Relaxed structures: SrRuIrSi2

Films of SrRuIrSi2 with (100) faces were cut to different thicknesses. Each has the bulk's composition, and bare surfaces. The in-plane lattice was held at the bulk's, and all atoms relaxed.

The (100) surface of SrRuIrSi2 (I-4m2), 6.2 Å film, relaxed in r2SCAN:
15
Lattice="4.1834 0 0 0 10.3269 0 0 0 17.1584" pbc="T T F"
Sr 2.092 5.221 6.237
Si 2.092 1.539 6.527
Si 2.092 8.744 6.471
Ru 0 2.594 6.609
Ir 0 7.759 6.688
Sr 0 0.004 8.579
Ir 2.092 2.699 8.579
Si 0 3.877 8.579
Si 0 6.387 8.579
Ru 2.092 7.606 8.579
Ru 0 2.594 10.55
Ir 0 7.759 10.47
Si 2.092 1.539 10.632
Si 2.092 8.744 10.687
Sr 2.092 5.221 10.922

The (100) surface of SrRuIrSi2 (I-4m2), 6.2 Å film, relaxed in PBEsol:
15
Lattice="4.1583 0 0 0 10.1579 0 0 0 17.1584" pbc="T T F"
Sr 2.079 5.129 6.283
Si 2.079 1.424 6.528
Si 2.079 8.704 6.493
Ru 0 2.522 6.611
Ir 0 7.657 6.68
Sr 0 0.006 8.579
Ir 2.079 2.613 8.579
Si 0 3.797 8.579
Si 0 6.296 8.579
Ru 2.079 7.521 8.579
Ru 0 2.522 10.548
Ir 0 7.657 10.478
Si 2.079 1.424 10.63
Si 2.079 8.704 10.666
Sr 2.079 5.129 10.876

The (100) surface of SrRuIrSi2 (I-4m2), 8.3 Å film, relaxed in r2SCAN:
20
Lattice="4.1834 0 0 0 10.3269 0 0 0 19.2376" pbc="T T F"
Sr 2.092 5.218 6.217
Si 2.092 8.548 6.384
Si 2.092 1.712 6.455
Ru 0 2.709 6.614
Ir 0 7.664 6.712
Sr 0 10.32 8.318
Ir 2.092 2.68 8.603
Ru 2.092 7.634 8.632
Si 0 3.852 8.672
Si 0 6.461 8.703
Si 2.092 1.298 10.534
Ru 0 2.47 10.605
Ir 0 7.844 10.635
Si 2.092 9.016 10.565
Sr 2.092 5.157 10.92
Ir 2.092 2.5 12.526
Ru 2.092 7.873 12.624
Si 0 6.875 12.783
Si 0 3.384 12.854
Sr 0 0.054 13.02

The (100) surface of SrRuIrSi2 (I-4m2), 8.3 Å film, relaxed in PBEsol:
20
Lattice="4.1583 0 0 0 10.1579 0 0 0 19.2376" pbc="T T F"
Sr 2.079 5.12 6.271
Si 2.079 8.618 6.439
Si 2.079 1.514 6.486
Ru 0 2.579 6.619
Ir 0 7.605 6.685
Sr 0 10.156 8.435
Ir 2.079 2.589 8.602
Si 0 3.774 8.639
Ru 2.079 7.552 8.616
Si 0 6.361 8.655
Si 2.079 1.282 10.582
Ru 0 2.473 10.622
Ir 0 7.668 10.635
Si 2.079 8.853 10.599
Sr 2.079 5.077 10.803
Ir 2.079 2.526 12.553
Ru 2.079 7.658 12.618
Si 0 3.539 12.798
Si 0 6.593 12.752
Sr 0 0.041 12.967

The (100) surface of SrRuIrSi2 (I-4m2), 10.4 Å film, relaxed in r2SCAN:
25
Lattice="4.1834 0 0 0 10.3269 0 0 0 21.3168" pbc="T T F"
Sr 2.092 5.219 6.242
Si 2.092 8.683 6.417
Si 2.092 1.594 6.468
Ru 0 2.621 6.594
Ir 0 7.734 6.665
Sr 0 0 8.458
Ir 2.092 2.637 8.592
Si 0 3.806 8.607
Si 0 6.499 8.63
Ru 2.092 7.679 8.608
Si 2.092 1.455 10.658
Ru 0 2.586 10.658
Sr 2.092 5.151 10.658
Ir 0 7.739 10.658
Si 2.092 8.883 10.658
Ir 2.092 2.637 12.724
Si 0 3.806 12.71
Si 0 6.499 12.687
Ru 2.092 7.679 12.709
Sr 0 0 12.859
Ru 0 2.621 14.723
Ir 0 7.734 14.652
Si 2.092 1.594 14.849
Si 2.092 8.683 14.9
Sr 2.092 5.219 15.074

The (100) surface of SrRuIrSi2 (I-4m2), 10.4 Å film, relaxed in PBEsol:
25
Lattice="4.1583 0 0 0 10.1579 0 0 0 21.3168" pbc="T T F"
Sr 2.079 5.119 6.287
Si 2.079 1.45 6.492
Si 2.079 8.688 6.465
Ru 0 2.529 6.61
Ir 0 7.653 6.673
Sr 0 0.005 8.512
Ir 2.079 2.571 8.596
Si 0 3.749 8.601
Si 0 6.379 8.619
Ru 2.079 7.576 8.61
Si 2.079 1.393 10.658
Ru 0 2.543 10.658
Sr 2.079 5.065 10.658
Ir 0 7.604 10.658
Si 2.079 8.772 10.658
Ir 2.079 2.571 12.721
Si 0 3.749 12.716
Si 0 6.379 12.697
Ru 2.079 7.576 12.706
Sr 0 0.005 12.805
Ir 0 7.653 14.644
Ru 0 2.529 14.707
Si 2.079 1.45 14.825
Si 2.079 8.688 14.852
Sr 2.079 5.119 15.03

The (100) surface of SrRuIrSi2 (I-4m2), 12.5 Å film, relaxed in r2SCAN:
30
Lattice="4.1834 0 0 0 10.3269 0 0 0 23.396" pbc="T T F"
Sr 2.092 5.213 6.227
Si 2.092 8.692 6.433
Si 2.092 1.606 6.468
Ru 0 2.639 6.603
Ir 0 7.717 6.669
Sr 0 0.004 8.435
Ir 2.092 2.671 8.588
Si 0 3.838 8.613
Si 0 6.464 8.631
Ru 2.092 7.646 8.608
Si 2.092 1.466 10.622
Si 2.092 8.862 10.628
Ru 0 2.601 10.657
Sr 2.092 5.153 10.725
Ir 0 7.716 10.659
Ir 2.092 2.553 12.737
Ru 2.092 7.765 12.738
Sr 0 10.316 12.671
Si 0 3.699 12.768
Si 0 6.629 12.774
Si 2.092 1.3 14.765
Ru 0 2.483 14.788
Ir 0 7.834 14.808
Si 2.092 9.002 14.783
Sr 2.092 5.167 14.961
Ir 2.092 2.554 16.727
Ru 2.092 7.802 16.793
Si 0 6.77 16.928
Si 0 3.528 16.963
Sr 0 0.049 17.169

The (100) surface of SrRuIrSi2 (I-4m2), 12.5 Å film, relaxed in PBEsol:
30
Lattice="4.1583 0 0 0 10.1579 0 0 0 23.396" pbc="T T F"
Sr 2.079 5.119 6.28
Si 2.079 1.466 6.494
Si 2.079 8.68 6.469
Ru 0 2.545 6.621
Ir 0 7.644 6.679
Sr 0 0.005 8.497
Ir 2.079 2.589 8.6
Si 0 3.765 8.613
Si 0 6.365 8.624
Ru 2.079 7.556 8.613
Si 2.079 1.391 10.642
Si 2.079 8.764 10.643
Ru 0 2.55 10.663
Sr 2.079 5.068 10.696
Ir 0 7.597 10.662
Ir 2.079 2.518 12.734
Ru 2.079 7.628 12.733
Sr 0 10.147 12.7
Si 0 3.685 12.753
Si 0 6.47 12.754
Si 2.079 1.286 14.772
Ru 0 2.477 14.783
Ir 0 7.668 14.796
Si 2.079 8.844 14.783
Sr 2.079 5.084 14.899
Ir 2.079 2.565 16.717
Ru 2.079 7.623 16.775
Si 0 3.601 16.927
Si 0 6.545 16.902
Sr 0 0.04 17.116

The (100) surface of SrRuIrSi2 (I-4m2), 12.5 Å film, relaxed in r2SCAN+SOC:
30
Lattice="4.1802 0 0 0 10.3308 0 0 0 23.396" pbc="T T F"
Sr 2.09 5.215 6.225
Si 2.09 8.694 6.43
Si 2.09 1.604 6.466
Ru 0 2.638 6.605
Ir 0 7.719 6.67
Sr 0 0.003 8.435
Ir 2.09 2.671 8.587
Si 0 3.841 8.613
Si 0 6.467 8.632
Ru 2.09 7.653 8.607
Si 2.09 1.464 10.622
Si 2.09 8.867 10.63
Ru 0 2.602 10.656
Sr 2.09 5.156 10.725
Ir 0 7.72 10.661
Ir 2.09 2.555 12.735
Ru 2.09 7.767 12.74
Sr 0 10.322 12.671
Si 0 3.702 12.766
Si 0 6.63 12.774
Si 2.09 1.302 14.764
Ru 0 2.487 14.789
Ir 0 7.836 14.809
Si 2.09 9.006 14.783
Sr 2.09 5.168 14.961
Ir 2.09 2.554 16.726
Ru 2.09 7.803 16.791
Si 0 6.77 16.93
Si 0 3.529 16.966
Sr 0 0.05 17.171
